Relaxed structures: SrMg2

In SrMg2, one Sr atom in 12 was replaced by Ca or Hf. All runs used one cell of 36 atoms, in which the atoms and the lattice relaxed.

Ca substituting for Sr in SrMg2 (P63/mmc), 1 in 12, relaxed in PBEsol (VASP):
{"group": "P31m", "cell": {"a": 11.092, "c": 10.208}, "sites": [["Ca", "1a", 0, 0, 0.9386], ["Mg", "3c", 0, 0.1645, 0.2476], ["Mg", "3c", 0, 0.3308, 0.9998], ["Mg", "3c", 0, 0.3327, 0.4999], ["Mg", "3c", 0, 0.4999, 0.7505], ["Mg", "6d", 0.1645, 0.8337, 0.751], ["Mg", "6d", 0.1671, 0.5001, 0.2499], ["Sr", "1a", 0, 0, 0.5628], ["Sr", "2b", "1/3", "2/3", 0.5615], ["Sr", "2b", "1/3", "2/3", 0.94], ["Sr", "3c", 0, 0.6667, 0.4392], ["Sr", "3c", 0, 0.6686, 0.0598]]}

Hf substituting for Sr in SrMg2 (P63/mmc), 1 in 12, relaxed in PBEsol (VASP):
{"group": "P31m", "cell": {"a": 10.98, "c": 10.159}, "sites": [["Hf", "1a", 0, 0, 0.9462], ["Mg", "3c", 0, 0.16, 0.2375], ["Mg", "3c", 0, 0.3206, 0.9988], ["Mg", "3c", 0, 0.3305, 0.4984], ["Mg", "3c", 0, 0.4972, 0.751], ["Mg", "6d", 0.1593, 0.8373, 0.7555], ["Mg", "6d", 0.1659, 0.5004, 0.2494], ["Sr", "1a", 0, 0, 0.5693], ["Sr", "2b", "1/3", "2/3", 0.5638], ["Sr", "2b", "1/3", "2/3", 0.9413], ["Sr", "3c", 0, 0.6682, 0.4391], ["Sr", "3c", 0, 0.6743, 0.0566]]}
